Computed properties of IrPtTe6 (R-3)

The starting structure is a calculated one from the Alexandria database (agm003763450).

r2SCAN: meta-GGA DFT (our DFT code), gave the structure
HSE06: hybrid DFT (our DFT code), at the r2SCAN geometry
PBEsol: plane-wave DFT (our DFT code), relaxed for itself
PET-OMat-S: machine-learned potential, relaxed for itself

Computing times, on virtual CPUs of a shared AMD EPYC server
Method | k-points | One run
r2SCAN (our DFT code) | 7×7×7 | 89 s on 1 CPU
r2SCAN (VASP) | 7×7×7 | not given
PBEsol (our DFT code) | 7×7×7 | 56 s on 1 CPU
r2SCAN-L (VASP) | 7×7×7 | not given
OFR2 (VASP) | 7×7×7 | not given
HSE06 (our DFT code) | 7×7×7 | 39 s on 12 CPUs
PET-OMat-S | n/a | under 1 s on 1 CPU
One run is the wall time to compute the 8-atom cell from scratch, at fixed geometry with those k-points, plus any analysis of its bands, orbitals and charges, which differs between methods.

HSE06 tends to make a metal's bands too wide and its moments too large, so a GGA is often nearer to measurement. The density of states is a broadened average over interpolated bands, and can be 20% or more from the value at the Fermi level itself.

The crystal is trigonal (R-3). Its primitive cell in extended XYZ format, in Å:
8
Lattice="3.3032 1.9071 5.4285 -3.3032 1.9071 5.4285 0 -3.8142 5.4285" pbc="T T T"
Te -1.312 -1.87 6.783
Te 1.312 1.87 9.503
Te -0.963 2.071 6.783
Te 0.963 -2.071 9.503
Te 2.275 -0.201 6.783
Te -2.275 0.201 9.503
Ir 0 0 8.143
Pt 0 0 0

Property | r2SCAN | HSE06 | PBEsol | PET-OMat-S
Formation energy (eV/atom) | −0.206 | n/a | −0.230 | −0.216
Volume per atom (Å³) | 25.65 | n/a | 24.70 | 26.02
Bulk modulus (GPa) | n/a | n/a | 83 | 68
Density of states at E_F (states/eV per atom) | 0.37 | 0.30 | 0.39 | n/a
Shear modulus (GPa) | n/a | n/a | 38 | 33
Debye temperature from elasticity (K) | n/a | n/a | 227 | 213
Highest phonon at Γ (cm⁻¹) | n/a | n/a | 192 | 182

It has no band gap in r2SCAN, and the states at the Fermi level are mainly Te p. It has none in HSE06 either.

At 0 K, PBEsol finds no imaginary vibration at the zone centre.